Relaxed structures: MgCd5S6

In MgCd5S6, one S atom in 18 (site 2 of 6) was replaced by As, Se or Te. All runs used one cell of 36 atoms, in which the atoms and the lattice relaxed.

MgCd5S6 (P3m1), relaxed in HSE06:
{"group": "P3m1", "cell": {"a": 4.147, "c": 20.176}, "sites": [["Cd", "1b", "1/3", "2/3", 0.1668], ["Cd", "1b", "1/3", "2/3", 0.5045], ["Cd", "1b", "1/3", "2/3", 0.8295], ["Cd", "1c", "2/3", "1/3", 0.3355], ["Cd", "1c", "2/3", "1/3", 0.9981], ["Mg", "1c", "2/3", "1/3", 0.6656], ["S", "1b", "1/3", "2/3", 0.2934], ["S", "1b", "1/3", "2/3", 0.6309], ["S", "1b", "1/3", "2/3", 0.956], ["S", "1c", "2/3", "1/3", 0.1247], ["S", "1c", "2/3", "1/3", 0.462], ["S", "1c", "2/3", "1/3", 0.7872]]}

As substituting for S (site 2 of 6) in MgCd5S6 (P3m1), 1 in 18, relaxed in r2SCAN:
{"group": "P31m", "cell": {"a": 7.163, "c": 20.342}, "sites": [["As", "1a", 0, 0, 0.8783], ["Cd", "1a", 0, 0, 0.0052], ["Cd", "1a", 0, 0, 0.6651], ["Cd", "2b", "1/3", "2/3", 0.0024], ["Cd", "2b", "1/3", "2/3", 0.6612], ["Cd", "3c", 0, 0.3311, 0.4947], ["Cd", "3c", 0, 0.3351, 0.1717], ["Cd", "3c", 0, 0.3353, 0.8302], ["Mg", "1a", 0, 0, 0.3337], ["Mg", "2b", "1/3", "2/3", 0.3353], ["S", "1a", 0, 0, 0.2131], ["S", "1a", 0, 0, 0.5392], ["S", "2b", "1/3", "2/3", 0.2149], ["S", "2b", "1/3", "2/3", 0.5364], ["S", "2b", "1/3", "2/3", 0.8754], ["S", "3c", 0, 0.3324, 0.3695], ["S", "3c", 0, 0.3365, 0.7048], ["S", "3c", 0, 0.3368, 0.0466]]}

As substituting for S (site 2 of 6) in MgCd5S6 (P3m1), 1 in 18, relaxed in PBEsol:
{"group": "P31m", "cell": {"a": 7.106, "c": 20.165}, "sites": [["As", "1a", 0, 0, 0.1219], ["Cd", "1a", 0, 0, 0.3345], ["Cd", "1a", 0, 0, 0.9949], ["Cd", "2b", "1/3", "2/3", 0.3385], ["Cd", "2b", "1/3", "2/3", 0.998], ["Cd", "3c", 0, 0.6642, 0.1697], ["Cd", "3c", 0, 0.6646, 0.8288], ["Cd", "3c", 0, 0.669, 0.5048], ["Mg", "1a", 0, 0, 0.6664], ["Mg", "2b", "1/3", "2/3", 0.6645], ["S", "1a", 0, 0, 0.4604], ["S", "1a", 0, 0, 0.7879], ["S", "2b", "1/3", "2/3", 0.1247], ["S", "2b", "1/3", "2/3", 0.4634], ["S", "2b", "1/3", "2/3", 0.7859], ["S", "3c", 0, 0.6632, 0.9539], ["S", "3c", 0, 0.6633, 0.2951], ["S", "3c", 0, 0.6678, 0.6298]]}

As substituting for S (site 2 of 6) in MgCd5S6 (P3m1), 1 in 18, relaxed in HSE06:
{"group": "P31m", "cell": {"a": 7.175, "c": 20.351}, "sites": [["As", "1a", 0, 0, 0.1214], ["Cd", "1a", 0, 0, 0.3353], ["Cd", "1a", 0, 0, 0.9941], ["Cd", "2b", "1/3", "2/3", 0.3388], ["Cd", "2b", "1/3", "2/3", 0.9971], ["Cd", "3c", 0, 0.6637, 0.17], ["Cd", "3c", 0, 0.6649, 0.828], ["Cd", "3c", 0, 0.6686, 0.5053], ["Mg", "1a", 0, 0, 0.6663], ["Mg", "2b", "1/3", "2/3", 0.6648], ["S", "1a", 0, 0, 0.4613], ["S", "1a", 0, 0, 0.7868], ["S", "2b", "1/3", "2/3", 0.1246], ["S", "2b", "1/3", "2/3", 0.4638], ["S", "2b", "1/3", "2/3", 0.7852], ["S", "3c", 0, 0.6631, 0.9533], ["S", "3c", 0, 0.6637, 0.2955], ["S", "3c", 0, 0.6675, 0.6305]]}

Se substituting for S (site 2 of 6) in MgCd5S6 (P3m1), 1 in 18, relaxed in r2SCAN:
{"group": "P31m", "cell": {"a": 7.188, "c": 20.216}, "sites": [["Cd", "1a", 0, 0, 0.0066], ["Cd", "1a", 0, 0, 0.6653], ["Cd", "2b", "1/3", "2/3", 0.0023], ["Cd", "2b", "1/3", "2/3", 0.6625], ["Cd", "3c", 0, 0.3318, 0.4952], ["Cd", "3c", 0, 0.3345, 0.1715], ["Cd", "3c", 0, 0.3436, 0.8312], ["Mg", "1a", 0, 0, 0.3341], ["Mg", "2b", "1/3", "2/3", 0.3352], ["S", "1a", 0, 0, 0.2127], ["S", "1a", 0, 0, 0.5386], ["S", "2b", "1/3", "2/3", 0.2139], ["S", "2b", "1/3", "2/3", 0.5366], ["S", "2b", "1/3", "2/3", 0.8759], ["S", "3c", 0, 0.3327, 0.3691], ["S", "3c", 0, 0.3354, 0.7051], ["S", "3c", 0, 0.3356, 0.0454], ["Se", "1a", 0, 0, 0.8756]]}

Se substituting for S (site 2 of 6) in MgCd5S6 (P3m1), 1 in 18, relaxed in PBEsol:
{"group": "P31m", "cell": {"a": 7.132, "c": 20.043}, "sites": [["Cd", "1a", 0, 0, 0.3344], ["Cd", "1a", 0, 0, 0.9936], ["Cd", "2b", "1/3", "2/3", 0.3373], ["Cd", "2b", "1/3", "2/3", 0.9979], ["Cd", "3c", 0, 0.6561, 0.1689], ["Cd", "3c", 0, 0.6654, 0.829], ["Cd", "3c", 0, 0.6683, 0.5043], ["Mg", "1a", 0, 0, 0.6658], ["Mg", "2b", "1/3", "2/3", 0.6646], ["S", "1a", 0, 0, 0.461], ["S", "1a", 0, 0, 0.7882], ["S", "2b", "1/3", "2/3", 0.1242], ["S", "2b", "1/3", "2/3", 0.4631], ["S", "2b", "1/3", "2/3", 0.7869], ["S", "3c", 0, 0.6643, 0.955], ["S", "3c", 0, 0.6646, 0.2948], ["S", "3c", 0, 0.6674, 0.6303], ["Se", "1a", 0, 0, 0.1246]]}

Se substituting for S (site 2 of 6) in MgCd5S6 (P3m1), 1 in 18, relaxed in HSE06:
{"group": "P31m", "cell": {"a": 7.199, "c": 20.226}, "sites": [["Cd", "1a", 0, 0, 0.3348], ["Cd", "1a", 0, 0, 0.9934], ["Cd", "2b", "1/3", "2/3", 0.3374], ["Cd", "2b", "1/3", "2/3", 0.9975], ["Cd", "3c", 0, 0.6565, 0.1688], ["Cd", "3c", 0, 0.6655, 0.8283], ["Cd", "3c", 0, 0.668, 0.5048], ["Mg", "1a", 0, 0, 0.6659], ["Mg", "2b", "1/3", "2/3", 0.6649], ["S", "1a", 0, 0, 0.4616], ["S", "1a", 0, 0, 0.7873], ["S", "2b", "1/3", "2/3", 0.1241], ["S", "2b", "1/3", "2/3", 0.4635], ["S", "2b", "1/3", "2/3", 0.7862], ["S", "3c", 0, 0.6645, 0.9546], ["S", "3c", 0, 0.6647, 0.2949], ["S", "3c", 0, 0.6673, 0.631], ["Se", "1a", 0, 0, 0.1245]]}

Te substituting for S (site 2 of 6) in MgCd5S6 (P3m1), 1 in 18, relaxed in r2SCAN:
{"group": "P31m", "cell": {"a": 7.215, "c": 20.297}, "sites": [["Cd", "1a", 0, 0, 0.0139], ["Cd", "1a", 0, 0, 0.6664], ["Cd", "2b", "1/3", "2/3", 0.0031], ["Cd", "2b", "1/3", "2/3", 0.6593], ["Cd", "3c", 0, 0.3295, 0.4947], ["Cd", "3c", 0, 0.3365, 0.1733], ["Cd", "3c", 0, 0.3598, 0.828], ["Mg", "1a", 0, 0, 0.3336], ["Mg", "2b", "1/3", "2/3", 0.3363], ["S", "1a", 0, 0, 0.2125], ["S", "1a", 0, 0, 0.5394], ["S", "2b", "1/3", "2/3", 0.2155], ["S", "2b", "1/3", "2/3", 0.5342], ["S", "2b", "1/3", "2/3", 0.8767], ["S", "3c", 0, 0.3316, 0.369], ["S", "3c", 0, 0.3385, 0.7026], ["S", "3c", 0, 0.3391, 0.0477], ["Te", "1a", 0, 0, 0.8759]]}

Te substituting for S (site 2 of 6) in MgCd5S6 (P3m1), 1 in 18, relaxed in PBEsol:
{"group": "P31m", "cell": {"a": 7.158, "c": 20.119}, "sites": [["Cd", "1a", 0, 0, 0.3332], ["Cd", "1a", 0, 0, 0.9865], ["Cd", "2b", "1/3", "2/3", 0.3404], ["Cd", "2b", "1/3", "2/3", 0.997], ["Cd", "3c", 0, 0.6401, 0.172], ["Cd", "3c", 0, 0.6634, 0.8271], ["Cd", "3c", 0, 0.6706, 0.5048], ["Mg", "1a", 0, 0, 0.6664], ["Mg", "2b", "1/3", "2/3", 0.6634], ["S", "1a", 0, 0, 0.4602], ["S", "1a", 0, 0, 0.7884], ["S", "2b", "1/3", "2/3", 0.1234], ["S", "2b", "1/3", "2/3", 0.4655], ["S", "2b", "1/3", "2/3", 0.7852], ["S", "3c", 0, 0.661, 0.9528], ["S", "3c", 0, 0.6615, 0.2973], ["S", "3c", 0, 0.6685, 0.6303], ["Te", "1a", 0, 0, 0.1243]]}

Te substituting for S (site 2 of 6) in MgCd5S6 (P3m1), 1 in 18, relaxed in HSE06:
{"group": "P31m", "cell": {"a": 7.226, "c": 20.306}, "sites": [["Cd", "1a", 0, 0, 0.0136], ["Cd", "1a", 0, 0, 0.666], ["Cd", "2b", "1/3", "2/3", 0.0033], ["Cd", "2b", "1/3", "2/3", 0.6596], ["Cd", "3c", 0, 0.33, 0.4947], ["Cd", "3c", 0, 0.3363, 0.1735], ["Cd", "3c", 0, 0.3594, 0.8282], ["Mg", "1a", 0, 0, 0.3337], ["Mg", "2b", "1/3", "2/3", 0.3361], ["S", "1a", 0, 0, 0.2127], ["S", "1a", 0, 0, 0.5389], ["S", "2b", "1/3", "2/3", 0.2154], ["S", "2b", "1/3", "2/3", 0.5343], ["S", "2b", "1/3", "2/3", 0.8765], ["S", "3c", 0, 0.3318, 0.369], ["S", "3c", 0, 0.3382, 0.7026], ["S", "3c", 0, 0.3387, 0.0477], ["Te", "1a", 0, 0, 0.8758]]}
